Relaxed structures: HfMoN2

In HfMoN2, every Hf atom was replaced by Ti or Zr. Each began in the structure of HfMoN2, and the atoms and the lattice relaxed within its symmetry.

TiMoN2 (P-6m2), held on the lattice of HfMoN2, relaxed in PBEsol:
{"group": "P-6m2", "cell": {"a": 2.976, "c": 5.51}, "sites": [["Mo", "1a", 0, 0, 0], ["N", "2i", "2/3", "1/3", 0.2449], ["Ti", "1d", "1/3", "2/3", 0.5]]}

TiMoN2 (P-6m2), held on the lattice of HfMoN2, relaxed in r2SCAN:
{"group": "P-6m2", "cell": {"a": 2.981, "c": 5.602}, "sites": [["Mo", "1a", 0, 0, 0], ["N", "2i", "2/3", "1/3", 0.2416], ["Ti", "1d", "1/3", "2/3", 0.5]]}
